Crystal record: Hf2IrAl3 (R-3m)

Hf2IrAl3 was derived from Hf2NiAl3 (R-3m) by replacing Ni by Ir.

Our DFT code relaxed the cell in r2SCAN, with our DFT code's soft PAW datasets, plane waves to 500 eV, Gaussian smearing of 0.1 eV. A copy was also relaxed with PBEsol (our DFT code).

Computing times, on virtual CPUs of a shared AMD EPYC server
Method | k-points | One run
r2SCAN (our DFT code) | 9×9×9 | 47 s on 1 CPU
PBEsol (our DFT code) | 9×9×9 | 32 s on 1 CPU
SCAN (VASP) | 9×9×9 | not given
OFR2 (VASP) | 9×9×9 | not given
HSE06 (our DFT code) | 7×7×7 | 44 s on 4 CPUs
M06-SX (VASP) | 8×8×8 | not given
One run is the wall time to compute the 6-atom cell from scratch, at fixed geometry with those k-points, plus any analysis of its bands, orbitals and charges, which differs between methods. M06-SX (VASP) takes its exact exchange from every second k-point along each axis.

The plasma energy is the unscreened one, from the bands' slopes on the Fermi surface, which was sampled on a fine grid of its own, and not on the k-mesh. It is not the plasmon's energy, which is shifted by transitions between bands. Among metals that have been measured, Drude fits to optical data mostly come within 10% of such values for simple and noble metals. They are up to about 40% lower for transition metals and their compounds, and lower still for strongly correlated ones. The mean over directions is a root mean square. Spin-orbit coupling can matter with Hf and Ir: in tests on metals with 5d elements, it lowered the plasma energy by 5% typically and 17% at most. The resistivity is only the part that phonons cause in a perfect, ordered crystal, by the Boltzmann equation with harmonic phonons and no thermal expansion. In tests, half of 74 compounds measured 1.1 to 2 times r2SCAN's value, or 1.2 to 2.1 times PBEsol's, in part from their defects. A quarter measured more, carbides often several times as much, and a few about a third less than was computed. Spin-orbit coupling is left out, and can matter with Hf or Ir: in tests with Ta, W, Re, Ir and Pt, leaving it out put the resistivity 4 to 36% low. The mean over directions is the inverse of the mean conductivity, and is near a polycrystal's value.

data_Hf2IrAl3
_symmetry_space_group_name_H-M 'R-3m'
_symmetry_Int_Tables_number 166
_cell_length_a 5.225
_cell_length_b 5.225
_cell_length_c 12.636
_cell_angle_alpha 90
_cell_angle_beta 90
_cell_angle_gamma 120
loop_
_atom_site_label
_atom_site_fract_x
_atom_site_fract_y
_atom_site_fract_z
Al1 0 0.5 0.5
Ir1 0 0 0
Hf1 0 0 0.3719

Formation energy (eV/atom): r2SCAN gives −0.784, PBEsol gives −0.698
Volume per atom (Å³): r2SCAN gives 16.60, PBEsol gives 16.41
Resistivity from phonons at 300 K (mean over directions), in μΩ cm: r2SCAN gives 24.3, PBEsol gives 27.7
Drude plasma energy (mean over directions), in eV: r2SCAN gives 4.11, PBEsol gives 3.94

It has no band gap in r2SCAN. It has none in HSE06 or M06-SX either.

At 0 K, r2SCAN finds no imaginary vibration in a supercell of 48 atoms.